Trigonal GeTi2C2Sn from first principles

GeTi2C2Sn was derived from GeSi2C2Sn (P3m1; itself made from SiC by substitution) by replacing Si by Ti.

How was it computed?
We optimised the atoms and lattice with plane-wave LDA in Quantum ESPRESSO, keeping the symmetry. We then ran LAK (VASP) on the result. For comparison we relaxed it with the machine-learned potential PET-MAD-S 1.6.

Computing times, on virtual CPUs of a shared server
Method | k-points | One run
LDA (Quantum ESPRESSO) | 12×12×4 | 2.4 min on 8 CPUs
LAK (VASP) | 12×12×4 | not given
PET-MAD-S 1.6 | n/a | under 1 s on 1 CPU
One run is the wall time to compute the 6-atom cell from scratch, at fixed geometry with those k-points, plus any analysis of its bands, orbitals and charges, which differs between methods.

A machine-learned potential finds that this structure, once disturbed, distorts and gains at least 5 meV per atom. The density of states is a broadened average over interpolated bands, and can be 20% or more from the value at the Fermi level itself. The formation energy's elemental references include diamond-cubic C.

Where are the atoms?
{"space_group": "P3m1 (No. 156)", "abc_angstrom": [3.352, 3.352, 9.839], "angles": [90, 90, 120], "sites": [["C", "1a", 0, 0, 0.9726], ["C", "1b", 0.3333, 0.6667, 0.7098], ["Ti", "1a", 0, 0, 0.1674], ["Ti", "1b", 0.3333, 0.6667, 0.9145], ["Ge", "1c", 0.6667, 0.3333, 0.358], ["Sn", "1c", 0.6667, 0.3333, 0.6276]]}

What is known of its stability?
At 0 K, PET-MAD-S 1.6 finds it unstable, with imaginary vibration in a supercell of 24 atoms (down to 45i cm⁻¹). In LDA it is unstable against its elements.

What does the calculation predict?
Formation energy (eV/atom): LDA gives 0.222, PET-MAD-S 1.6 gives 0.116
Volume per atom (Å³): LDA gives 15.96, PET-MAD-S 1.6 gives 16.73
Bulk modulus (GPa): PET-MAD-S 1.6 gives 118
Density of states at E_F (states/eV per atom): LDA gives 0.47, LAK gives 0.35

It has no band gap in LDA, and the states at the Fermi level are mainly Ti d.